Relaxed structures: Sn5Si4C

In Sn5Si4C, every Sn atom was replaced by Ge or Pb. Each began in the structure of Sn5Si4C, and the atoms and the lattice relaxed within its symmetry.

Sn5Si4C (Imm2), unstable to distortion according to a learned potential, relaxed in PBEsol (VASP):
{"group": "Imm2", "cell": {"a": 3.903, "b": 4.103, "c": 29.637}, "sites": [["C", "2a", 0, 0, 0.4892], ["Si", "2a", 0, 0, 0.9234], ["Si", "2b", 0, 0.5, 0.3789], ["Si", "2b", 0, 0.5, 0.5109], ["Si", "2b", 0, 0.5, 0.9637], ["Sn", "2a", 0, 0, 0.0682], ["Sn", "2a", 0, 0, 0.327], ["Sn", "2a", 0, 0, 0.6976], ["Sn", "2b", 0, 0.5, 0.1311], ["Sn", "2b", 0, 0.5, 0.76]]}

Ge5Si4C (Imm2), relaxed in r2SCAN (VASP):
{"group": "Imm2", "cell": {"a": 3.766, "b": 3.767, "c": 26.852}, "sites": [["C", "2b", 0, 0.5, 0.5017], ["Ge", "2a", 0, 0, 0.3584], ["Ge", "2a", 0, 0, 0.7482], ["Ge", "2b", 0, 0.5, 0.3032], ["Ge", "2b", 0, 0.5, 0.6929], ["Ge", "2b", 0, 0.5, 0.9132], ["Si", "2a", 0, 0, 0.1398], ["Si", "2a", 0, 0, 0.5379], ["Si", "2a", 0, 0, 0.9658], ["Si", "2b", 0, 0.5, 0.089]]}

Ge5Si4C (Imm2), relaxed in PBEsol (VASP):
{"group": "Imm2", "cell": {"a": 3.749, "b": 3.77, "c": 26.791}, "sites": [["C", "2a", 0, 0, 0.4983], ["Ge", "2a", 0, 0, 0.0859], ["Ge", "2a", 0, 0, 0.3078], ["Ge", "2a", 0, 0, 0.6967], ["Ge", "2b", 0, 0.5, 0.1407], ["Ge", "2b", 0, 0.5, 0.7518], ["Si", "2a", 0, 0, 0.9121], ["Si", "2b", 0, 0.5, 0.361], ["Si", "2b", 0, 0.5, 0.5325], ["Si", "2b", 0, 0.5, 0.9632]]}

Pb5Si4C (Imm2), held on the lattice of Sn5Si4C, relaxed in r2SCAN (VASP):
{"group": "Imm2", "cell": {"a": 3.996, "b": 4.051, "c": 29.965}, "sites": [["C", "2b", 0, 0.5, 0.485], ["Pb", "2a", 0, 0, 0.1274], ["Pb", "2a", 0, 0, 0.7654], ["Pb", "2b", 0, 0.5, 0.059], ["Pb", "2b", 0, 0.5, 0.3349], ["Pb", "2b", 0, 0.5, 0.6967], ["Si", "2a", 0, 0, 0.3876], ["Si", "2a", 0, 0, 0.5019], ["Si", "2a", 0, 0, 0.9651], ["Si", "2b", 0, 0.5, 0.9271]]}

Pb5Si4C (Imm2), held on the lattice of Sn5Si4C, relaxed in PBEsol (VASP):
{"group": "Imm2", "cell": {"a": 3.904, "b": 4.104, "c": 29.629}, "sites": [["C", "2b", 0, 0.5, 0.4856], ["Pb", "2a", 0, 0, 0.1249], ["Pb", "2a", 0, 0, 0.7654], ["Pb", "2b", 0, 0.5, 0.0559], ["Pb", "2b", 0, 0.5, 0.3376], ["Pb", "2b", 0, 0.5, 0.6969], ["Si", "2a", 0, 0, 0.3896], ["Si", "2a", 0, 0, 0.4937], ["Si", "2a", 0, 0, 0.9692], ["Si", "2b", 0, 0.5, 0.9311]]}
